Relaxed structures: MnSe

In MnSe, the spins of the Mn atoms were started parallel, alternating in sign from one plane of Mn to the next, or absent. The atoms, the lattice and the sizes of the moments relaxed in each state.

MnSe (F-43m), spins ferromagnetic, relaxed in LDA (GPAW):
{"group": "F-43m", "cell": {"a": 5.611}, "sites": [["Mn", "4a", 0, 0, 0], ["Se", "4c", 0.25, 0.25, 0.25]]}

MnSe (started in F-43m), spins alternating (001) planes, relaxed in LDA (GPAW) (doubtful):
{"group": "I-4m2", "cell": {"a": 3.981, "c": 5.427}, "sites": [["Mn", "2a", 0, 0, 0], ["Se", "2d", 0, 0.5, 0.75]]}

MnSe (started in F-43m), spins alternating (111) planes, relaxed in LDA (GPAW) (doubtful):
{"group": "R3m", "cell": {"a": 4.035, "c": 9.235}, "sites": [["Mn", "3a", 0, 0, 0.0021], ["Se", "3a", 0, 0, 0.7479]]}

MnSe (F-43m), no spin, relaxed in LDA (GPAW):
{"group": "F-43m", "cell": {"a": 5.174}, "sites": [["Mn", "4a", 0, 0, 0], ["Se", "4c", 0.25, 0.25, 0.25]]}
